HfSn2GeO8 (Cmm2)

The starting structure is that of SnO2 (P4_2/mnm), with 1/4 of the Sn replaced by Hf and 1/4 of the Sn replaced by Ge in one ordered arrangement.

The geometry is from LDA (VASP, 520 eV cutoff) under symmetry constraints. Single-point runs followed with the hybrid HSE06@PBE (GPAW) and r2SCAN (VASP). Values from the machine-learned potential MACE-MPA-0 follow a separate relaxation.

Computing times, on virtual CPUs of a shared server
Method | k-points | One run
LDA (VASP) | 5×5×4 | not given
r2SCAN (VASP) | 5×5×4 | not given
HSE06@PBE (GPAW) | 3×3×2 | 2.8 min on 2 CPUs
MACE-MPA-0 | n/a | under 1 s on 1 CPU
One run is the wall time to compute the 12-atom cell from scratch, at fixed geometry with those k-points, plus any analysis of its bands, orbitals and charges, which differs between methods.

The crystal is orthorhombic, Cmm2 (No. 35), with a = 6.578 Å, b = 6.610 Å, c = 6.229 Å. Its sites are O 4e (0, 0.189, 0.766), 4d (0.289, 0, 0.003), 4e (0, 0.189, 0.231), 4d (0.307, 0, 0.501); Ge 2a (0, 0, 0.999); Sn 2b (0, 1/2, 0.758), 2a (0, 0, 0.499); Hf 2b (0, 1/2, 0.242). Hf has 6 O at 2.04 to 2.06 Å; Sn has 6 O at 2.02 to 2.08 Å; Ge has 6 O at 1.90 to 1.92 Å.

At 0 K, MACE-MPA-0 finds no imaginary vibration in a supercell of 48 atoms.

Property | Method and value
Band gap (eV) | LDA gives 2.00, HSE06@PBE gives 3.84, r2SCAN gives 2.76
Formation energy (eV/atom) | LDA gives −2.494, MACE-MPA-0 gives −2.240
Volume per atom (Å³) | LDA gives 11.29, MACE-MPA-0 gives 11.82
Bulk modulus (GPa) | MACE-MPA-0 gives 187
Harmonic-mean electron mass (m_e) | LDA gives 0.286, r2SCAN gives 0.305
Harmonic-mean hole mass (m_e) | LDA gives 1.54, r2SCAN gives 1.58

In LDA the gap is direct; the valence edge is mainly O p; the conduction edge is mainly Sn s and O s.